Computed properties of TaMn2Cr3 (Amm2)

TaMn2Cr3 was modelled from VCr5 (Cmmm) by replacing V by Ta, then replacing 40% of the Cr by Mn in an ordered pattern.

Method
PBEsol: plane-wave DFT, gave the structure
HSE06: hybrid DFT, at the PBEsol geometry
PET-OMat-S: machine-learned potential, relaxed for itself
r2SCAN: meta-GGA DFT, relaxed for itself

Computing times, on virtual CPUs of a shared AMD EPYC server
Method | k-points | One run
PBEsol | 10×10×13 | 2.2 min on 1 CPU
r2SCAN | 10×10×13 | 2.1 min on 1 CPU
HSE06 | 8×8×11 | 3.2 min on 6 CPUs
HSE12s | 8×8×11 | 4.2 min on 6 CPUs
PET-OMat-S | n/a | under 1 s on 1 CPU
PBEsol+DMFT (w2dynamics) | 14×10×10 | not given
One run is the wall time to compute the 6-atom cell from scratch, at fixed geometry with those k-points, plus any analysis of its bands, orbitals and charges, which differs between methods. DMFT's k-points and times are for primitive cells, which can have fewer atoms, and one run covers its bands and all the iterations of its loop.

The properties listed below are for a state with no moment on Cr or Mn. The formation energy's elemental references include antiferromagnetic fcc Mn. HSE06 tends to make a metal's bands too wide and its moments too large, so a GGA is often nearer to measurement. The density of states is a broadened average over interpolated bands, and can be 20% or more from the value at the Fermi level itself.

Structure
The crystal is orthorhombic, Amm2 (No. 38), with a = 2.891 Å, b = 4.071 Å, c = 12.225 Å. Its sites are Ta 2a (0, 0, 0.0008); Mn 2b (1/2, 0, 0.4998), 2b (1/2, 0, 0.1724); Cr 2a (0, 0, 0.3300), 2a (0, 0, 0.6723), 2b (1/2, 0, 0.8246).

Properties
Property | PBEsol | HSE06 | PET-OMat-S | r2SCAN
Formation energy (eV/atom) | 0.010 | n/a | 0.001 | 0.269
Volume per atom (Å³) | 11.99 | n/a | 12.46 | 12.19
Bulk modulus (GPa) | n/a | n/a | 205 | n/a
Density of states within 0.4 eV of E_F (states/eV per atom) | 1.10 | 0.58 | n/a | 0.93

It has no band gap in PBEsol, and the states at the Fermi level are mainly Cr d and Mn d. It has none in HSE06 or HSE12s either. Dynamical mean-field theory (PBEsol+DMFT in w2dynamics; U = 4.5 eV and J = 0.7 eV on Cr d; U = 6 eV and J = 0.76 eV on Mn d) describes the paramagnet at 600 K. Such results depend on U and J. The paramagnet is a Fermi liquid. It has a mass enhancement of 1.3 and no large unscreened d moment.

Stability
At 0 K, PET-OMat-S finds no imaginary vibration in a supercell of 12 atoms. Its PBEsol energy of mixing from TaCr5 and TaMn5 in the Cmmm structure is −38 meV/atom.